Trigonal LiAgGa2Si2 from first principles

LiAgGa2Si2 was built from LiCuB2Si2 (P-3m1; itself made from LiBC by substitution) by replacing Cu by Ag, then replacing B by Ga.

The geometry is from PBE (GPAW, 550 eV cutoff) under symmetry constraints.

Computing times, on virtual CPUs of a shared server
Method | k-points | One run
PBE (GPAW) | 11×11×4 | 66 s on 2 CPUs
r2SCAN (VASP) | 11×11×4 | not given
One run is the wall time to compute the 6-atom cell from scratch, at fixed geometry with those k-points, plus any analysis of its bands, orbitals and charges, which differs between methods.

The cell's proportions changed by 35% as it relaxed. A machine-learned potential finds that this structure, once disturbed, distorts and gains at least 77 meV per atom. The density of states is a broadened average over interpolated bands, and can be 20% or more from the value at the Fermi level itself.

data_LiAgGa2Si2
_symmetry_space_group_name_H-M 'P-3m1'
_symmetry_Int_Tables_number 164
_cell_length_a 4.166
_cell_length_b 4.166
_cell_length_c 7.18
_cell_angle_alpha 90
_cell_angle_beta 90
_cell_angle_gamma 120
loop_
_atom_site_label
_atom_site_fract_x
_atom_site_fract_y
_atom_site_fract_z
Li1 0 0 0.5
Ga1 0.3333 0.6667 0.3037
Si1 0.6667 0.3333 0.2238
Ag1 0 0 0

Formation energy (eV/atom): PBE gives 0.123
Volume per atom (Å³): PBE gives 17.98
Density of states at E_F (states/eV per atom): PBE gives 0.23

It has no band gap in PBE. The machine-learned potential PET-OMAD-S has no result, as it relaxes the crystal to another structure.

In PBE it is unstable against its elements.